Relaxed structures: Na2ZnHfO4

Films of Na2ZnHfO4 with (010) faces were cut to different thicknesses. Each has the bulk's composition, and bare surfaces. Indices refer to the conventional cell of the ordered crystal (C2/m). On the hexagonal axes of the simpler crystal in which Zn and Hf aren't told apart, (010) is of the type {11-20}. The in-plane lattice was held at the bulk's, and all atoms relaxed.

Na2ZnHfO4 (C2/m), relaxed in r2SCAN:
{"group": "C2/m", "cell": {"a": 10.888, "b": 3.145, "c": 5.449, "beta": 98.88}, "sites": [["Hf", "2a", 0, 0, 0], ["Na", "4i", 0.2461, 0, 0.733], ["O", "4i", 0.1009, 0, 0.3592], ["O", "4i", 0.108, 0.5, 0.89], ["Zn", "2d", 0, 0.5, 0.5]]}

The (010) surface of Na2ZnHfO4 (C2/m), 4.7 Å film, relaxed in r2SCAN:
24
Lattice="5.4489 -0.0051 0 -1.6712 10.7589 0 0 0 16.1379" pbc="T T F"
Na 0.857 2.378 6.242
Na 2.921 8.376 6.242
O 2.929 4.385 6.43
O 0.849 6.368 6.43
O 4.325 1.006 6.577
Hf -0.836 5.379 6.62
O -0.547 9.748 6.577
Zn 2.724 -0.003 6.734
Hf 0 0 8.069
O 1.587 1.355 8.069
Na 3.456 2.616 8.069
O -0.111 4.216 8.069
Zn 1.889 5.377 8.069
O 3.888 6.537 8.069
Na 0.321 8.138 8.069
O 2.19 9.399 8.069
Zn 2.724 -0.003 9.404
Hf -0.836 5.379 9.518
O 4.325 1.006 9.561
O -0.547 9.748 9.561
O 2.929 4.385 9.708
O 0.849 6.368 9.708
Na 0.857 2.378 9.896
Na 2.921 8.376 9.896

The (010) surface of Na2ZnHfO4 (C2/m), 4.7 Å film, relaxed in PBEsol:
24
Lattice="5.4443 0 0 -1.6597 10.7879 0 0 0 16.1379" pbc="T T F"
Na 0.826 2.36 6.22
Na 2.959 8.428 6.22
O 2.927 4.41 6.422
O 0.857 6.378 6.422
O 4.314 1 6.574
Hf -0.83 5.394 6.627
O -0.529 9.788 6.574
Zn 2.722 0 6.743
Hf 0 0 8.069
O 1.563 1.376 8.069
Na 3.437 2.631 8.069
O -0.12 4.224 8.069
Zn 1.892 5.394 8.069
O 3.905 6.564 8.069
Na 0.347 8.157 8.069
O 2.222 9.412 8.069
Zn 2.722 0 9.395
Hf -0.83 5.394 9.511
O 4.314 1 9.564
O -0.529 9.788 9.564
O 2.927 4.41 9.716
O 0.857 6.378 9.716
Na 0.826 2.36 9.918
Na 2.959 8.428 9.918

The (010) surface of Na2ZnHfO4 (C2/m), 6.3 Å film, relaxed in r2SCAN:
32
Lattice="5.4489 -0.0051 0 -1.6712 10.7589 0 0 0 17.7069" pbc="T T F"
Na 1.31 2.761 6.334
Na 2.467 7.993 6.334
O 2.982 4.331 6.434
O 0.795 6.423 6.434
O 4.326 1.071 6.48
O -0.549 9.682 6.48
Zn 2.724 -0.003 6.835
Hf -0.836 5.379 6.864
Hf 0 0 7.679
Zn 1.889 5.377 7.881
Na 3.616 2.638 8.043
Na 0.161 8.116 8.043
O 1.661 1.206 8.072
O 0.062 4.212 8.13
O 3.716 6.541 8.13
O 2.116 9.548 8.072
O 4.551 1.162 9.577
O 2.952 4.169 9.635
O 0.826 6.585 9.635
O -0.774 9.592 9.577
Na 0.997 2.736 9.664
Na 2.781 8.018 9.664
Zn 2.724 -0.003 9.826
Hf -0.836 5.379 10.028
Hf 0 0 10.843
Zn 1.889 5.377 10.871
O 0.287 4.303 11.227
O 3.491 6.451 11.227
O 1.631 1.044 11.273
O 2.147 9.71 11.273
Na 3.303 2.613 11.373
Na 0.475 8.141 11.373

The (010) surface of Na2ZnHfO4 (C2/m), 6.3 Å film, relaxed in PBEsol:
32
Lattice="5.4443 0 0 -1.6597 10.7879 0 0 0 17.7069" pbc="T T F"
Na 1.345 2.765 6.302
Na 2.44 8.023 6.302
O 2.995 4.351 6.423
O 0.79 6.437 6.423
O 4.311 1.073 6.465
O -0.526 9.715 6.465
Zn 2.722 0 6.859
Hf -0.83 5.394 6.893
Hf 0 0 7.659
Zn 1.892 5.394 7.856
Na 3.62 2.646 8.042
Na 0.164 8.142 8.042
O 1.641 1.222 8.067
O 2.143 9.566 8.067
O 0.077 4.23 8.151
O 3.708 6.557 8.151
O 4.538 1.164 9.556
O 2.973 4.172 9.64
O 0.811 6.616 9.64
O -0.753 9.624 9.556
Na 0.994 2.748 9.665
Na 2.79 8.04 9.665
Zn 2.722 0 9.85
Hf -0.83 5.394 10.048
Hf 0 0 10.814
Zn 1.892 5.394 10.848
O 0.304 4.321 11.242
O 3.481 6.467 11.242
O 1.62 1.043 11.284
O 2.165 9.745 11.284
Na 3.27 2.629 11.405
Na 0.515 8.159 11.405

The (010) surface of Na2ZnHfO4 (C2/m), 7.8 Å film, relaxed in r2SCAN:
40
Lattice="5.4489 -0.0051 0 -1.6712 10.7589 0 0 0 19.2759" pbc="T T F"
Na 1.258 2.612 6.288
Na 2.52 8.142 6.288
O 2.93 4.358 6.415
O 0.847 6.396 6.415
O 4.345 1.053 6.582
O -0.568 9.7 6.582
Hf -0.836 5.379 6.658
Zn 2.724 -0.003 6.812
Hf 0 0 7.922
O -0.076 4.214 8.045
Zn 1.889 5.377 7.956
O 3.854 6.54 8.045
O 1.683 1.263 8.057
Na 3.57 2.596 8.052
Na 0.208 8.158 8.052
O 2.094 9.491 8.057
Zn 2.724 -0.003 9.638
O 4.535 1.069 9.638
Na 0.961 2.669 9.638
O 2.828 4.354 9.638
Hf -0.836 5.379 9.638
O 0.949 6.4 9.638
Na 2.817 8.085 9.638
O -0.757 9.685 9.638
O 1.683 1.263 11.218
Na 3.57 2.596 11.224
O -0.076 4.214 11.231
O 3.854 6.54 11.231
Na 0.208 8.158 11.224
O 2.094 9.491 11.218
Zn 1.889 5.377 11.32
Hf 0 0 11.354
Zn 2.724 -0.003 12.464
Hf -0.836 5.379 12.618
O 4.345 1.053 12.694
O -0.568 9.7 12.694
O 2.93 4.358 12.861
O 0.847 6.396 12.861
Na 1.258 2.612 12.987
Na 2.52 8.142 12.987

The (010) surface of Na2ZnHfO4 (C2/m), 7.8 Å film, relaxed in PBEsol:
40
Lattice="5.4443 0 0 -1.6597 10.7879 0 0 0 19.2759" pbc="T T F"
Na 1.303 2.624 6.261
Na 2.482 8.164 6.261
O 2.931 4.383 6.405
O 0.853 6.405 6.405
O 4.331 1.052 6.579
O -0.547 9.736 6.579
Hf -0.83 5.394 6.671
Zn 2.722 0 6.831
Hf 0 0 7.915
Zn 1.892 5.394 7.953
O 1.664 1.284 8.052
Na 3.572 2.602 8.053
O -0.083 4.222 8.053
O 3.868 6.565 8.053
Na 0.213 8.185 8.053
O 2.121 9.504 8.052
Zn 2.722 0 9.638
O 4.517 1.058 9.638
Na 0.957 2.678 9.638
O 2.826 4.376 9.638
Hf -0.83 5.394 9.638
O 0.959 6.412 9.638
Na 2.827 8.11 9.638
O -0.732 9.73 9.638
O 1.664 1.284 11.224
Na 3.572 2.602 11.223
O -0.083 4.222 11.223
O 3.868 6.565 11.223
Na 0.213 8.185 11.223
O 2.121 9.504 11.224
Zn 1.892 5.394 11.323
Hf 0 0 11.361
Zn 2.722 0 12.445
Hf -0.83 5.394 12.604
O 4.331 1.052 12.697
O -0.547 9.736 12.697
O 2.931 4.383 12.87
O 0.853 6.405 12.87
Na 1.303 2.624 13.015
Na 2.482 8.164 13.015
